Relaxed structures: YSc2InN4

Films of YSc2InN4 with (100) faces were cut to different thicknesses. Each has the bulk's composition, and bare surfaces. Indices refer to the conventional cell of the ordered crystal (I4/mmm). On the tetragonal axes of the simpler crystal in which Y and In aren't told apart, (100) is of the type {110}. The in-plane lattice was held at the bulk's, and all atoms relaxed.

The (100) surface of YSc2InN4 (I4/mmm), 4.6 Å film, relaxed in PBEsol (VASP):
16
Lattice="4.641 0 0 0 9.2125 0 0 0 15.3206" pbc="T T F"
N 0 4.606 6.276
Y 2.32 4.606 6.327
Sc 0 2.232 6.603
N 2.32 2.283 6.643
N 2.32 6.929 6.643
Sc 0 6.981 6.603
N 0 0 6.657
In 2.32 0 6.746
In 0 4.606 8.574
N 0 2.323 8.677
Sc 2.32 2.375 8.718
N 2.32 4.606 8.663
Sc 2.32 6.838 8.718
N 0 6.89 8.677
Y 0 0 8.993
N 2.32 0 9.045

The (100) surface of YSc2InN4 (I4/mmm), 7.0 Å film, relaxed in PBEsol (VASP):
24
Lattice="4.641 0 0 0 9.2125 0 0 0 17.6412" pbc="T T F"
N 0 0 6.474
In 2.32 0 6.527
N 0 4.606 6.461
Y 2.32 4.606 6.489
Sc 0 2.292 6.623
N 2.32 2.299 6.625
Sc 0 6.921 6.623
N 2.32 6.913 6.625
Y 0 0 8.821
N 2.32 0 8.821
N 0 2.287 8.821
Sc 2.32 2.282 8.821
In 0 4.606 8.821
N 2.32 4.606 8.821
N 0 6.925 8.821
Sc 2.32 6.93 8.821
Sc 0 2.292 11.018
N 2.32 2.299 11.016
Sc 0 6.921 11.018
N 2.32 6.913 11.016
In 2.32 0 11.114
N 0 0 11.167
N 0 4.606 11.18
Y 2.32 4.606 11.152

The (100) surface of YSc2InN4 (I4/mmm), 9.3 Å film, relaxed in PBEsol (VASP):
32
Lattice="4.641 0 0 0 9.2125 0 0 0 19.9618" pbc="T T F"
N 0 4.606 6.389
Y 2.32 4.606 6.418
N 0 0 6.512
In 2.32 0 6.581
Sc 0 2.253 6.634
Sc 0 6.96 6.634
N 2.32 2.283 6.655
N 2.32 6.929 6.655
In 0 4.606 8.71
N 2.32 4.606 8.726
N 0 2.283 8.782
Sc 2.32 2.282 8.8
N 0 6.929 8.782
Sc 2.32 6.931 8.8
Y 0 0 8.911
N 2.32 0 8.921
N 0 4.606 11.041
Y 2.32 4.606 11.051
N 0 0 11.236
Sc 0 2.324 11.162
N 2.32 2.323 11.18
Sc 0 6.888 11.162
N 2.32 6.89 11.18
In 2.32 0 11.252
N 0 2.323 13.307
Sc 2.32 2.353 13.328
N 0 6.89 13.307
Sc 2.32 6.859 13.328
In 0 4.606 13.381
N 2.32 4.606 13.449
Y 0 0 13.544
N 2.32 0 13.573

The (100) surface of YSc2InN4 (I4/mmm), 11.6 Å film, relaxed in PBEsol (VASP):
40
Lattice="4.641 0 0 0 9.2125 0 0 0 22.2825" pbc="T T F"
N 0 4.606 6.418
Y 2.32 4.606 6.447
N 0 0 6.482
In 2.32 0 6.555
Sc 0 2.274 6.635
Sc 0 6.939 6.635
N 2.32 2.292 6.657
N 2.32 6.92 6.657
N 0 2.298 8.814
Sc 2.32 2.303 8.826
In 0 4.606 8.752
N 2.32 4.606 8.764
N 0 6.915 8.814
Sc 2.32 6.91 8.826
Y 0 0 8.854
N 2.32 0 8.866
N 0 0 11.141
In 2.32 0 11.141
Sc 0 2.333 11.141
N 2.32 2.321 11.141
N 0 4.606 11.141
Y 2.32 4.606 11.141
Sc 0 6.879 11.141
N 2.32 6.892 11.141
Y 0 0 13.429
N 2.32 0 13.417
N 0 2.298 13.468
Sc 2.32 2.303 13.457
In 0 4.606 13.531
N 2.32 4.606 13.518
N 0 6.915 13.468
Sc 2.32 6.91 13.457
Sc 0 2.274 15.647
N 2.32 2.292 15.626
Sc 0 6.939 15.647
N 2.32 6.92 15.626
In 2.32 0 15.727
N 0 0 15.8
Y 2.32 4.606 15.836
N 0 4.606 15.865
